Relaxed structures: La2MnHfO6

Hydrostatic pressure was applied to La2MnHfO6. The atoms and the lattice relaxed at each pressure.

La2MnHfO6 (P4/mmm), at 1.5 GPa, spin-polarized, relaxed in PBEsol (Quantum ESPRESSO):
{"group": "P4/mmm", "cell": {"a": 3.988, "c": 7.868}, "sites": [["Hf", "1d", 0.5, 0.5, 0.5], ["La", "2g", 0, 0, 0.2182], ["Mn", "1c", 0.5, 0.5, 0], ["O", "2e", 0, 0.5, 0.5], ["O", "2f", 0, 0.5, 0], ["O", "2h", 0.5, 0.5, 0.2414]]}

La2MnHfO6 (P4/mmm), at 3 GPa, spin-polarized, relaxed in PBEsol (Quantum ESPRESSO):
{"group": "P4/mmm", "cell": {"a": 3.979, "c": 7.844}, "sites": [["Hf", "1d", 0.5, 0.5, 0.5], ["La", "2g", 0, 0, 0.2185], ["Mn", "1c", 0.5, 0.5, 0], ["O", "2e", 0, 0.5, 0.5], ["O", "2f", 0, 0.5, 0], ["O", "2h", 0.5, 0.5, 0.2413]]}

La2MnHfO6 (P4/mmm), at 6 GPa, spin-polarized, relaxed in PBEsol (Quantum ESPRESSO):
{"group": "P4/mmm", "cell": {"a": 3.96, "c": 7.802}, "sites": [["Hf", "1d", 0.5, 0.5, 0.5], ["La", "2g", 0, 0, 0.2192], ["Mn", "1c", 0.5, 0.5, 0], ["O", "2e", 0, 0.5, 0.5], ["O", "2f", 0, 0.5, 0], ["O", "2h", 0.5, 0.5, 0.2411]]}
